Crystal record: YInAl2N4 (C2/m)

YInAl2N4 was built from YScAl2N4 (C2/m; itself made from ScN by substitution) by replacing Sc by In.

How was it computed?
We optimised the atoms and lattice with plane-wave PBEsol in VASP, keeping the symmetry. We then ran G0W0@PBEsol (VASP) on the result. For comparison we relaxed it with the machine-learned potential PET-OMAD-S.

Computing times, on virtual CPUs of a shared Intel Xeon server
Method | k-points | One run
PBEsol (VASP) | 9×9×5 | 2.3 min on 1 CPU
r2SCAN (VASP) | 9×9×5 | 3.2 min on 4 CPUs
PBE0 (VASP) | 5×5×3 | 5.5 min on 16 CPUs
G0W0@PBEsol (VASP) | 4×4×2 | 13 min on 16 CPUs
PET-OMAD-S | n/a | under 1 s on 1 CPU
One run is the wall time to compute the 8-atom cell from scratch, at fixed geometry with those k-points, plus any analysis of its bands, orbitals and charges, which differs between methods.

The G0W0@PBEsol gap is rough, as its k-mesh is coarse.

Where are the atoms?
The crystal is monoclinic (C2/m). Its primitive cell in JSON:
{"lattice_angstrom": [[5.2288, -1.5701, 0.0111], [5.2288, 1.5701, 0.0111], [-0.9401, 0.0, 5.278]], "species": ["N", "N", "N", "N", "Al", "Al", "In", "Y"], "fractional": [[0.1432, 0.1432, 0.3774], [0.8568, 0.8568, 0.6226], [0.6423, 0.6423, 0.8887], [0.3577, 0.3577, 0.1113], [0.747, 0.747, 0.2452], [0.253, 0.253, 0.7548], [0.0, 0.0, 0.0], [0.5, 0.5, 0.5]]}

What is known of its stability?
At 0 K, PBEsol finds no imaginary vibration at the zone centre.

What does the calculation predict?
Band gap (eV): PBEsol gives 1.89, G0W0@PBEsol gives 2.93
Formation energy (eV/atom): PBEsol gives −0.981, PET-OMAD-S gives −0.976
Volume per atom (Å³): PBEsol gives 10.84, PET-OMAD-S gives 10.80
Mean static permittivity: PBEsol gives 30.9

In PBEsol the gap is indirect; the valence edge is mainly N p; the conduction edge is mainly Y d. Local-orbital LDA in the program SIESTA disagrees on the formation energy, giving −1.384 eV/atom. The hybrid PBE0 in the program VASP disagrees on the band gap, giving 3.81 eV.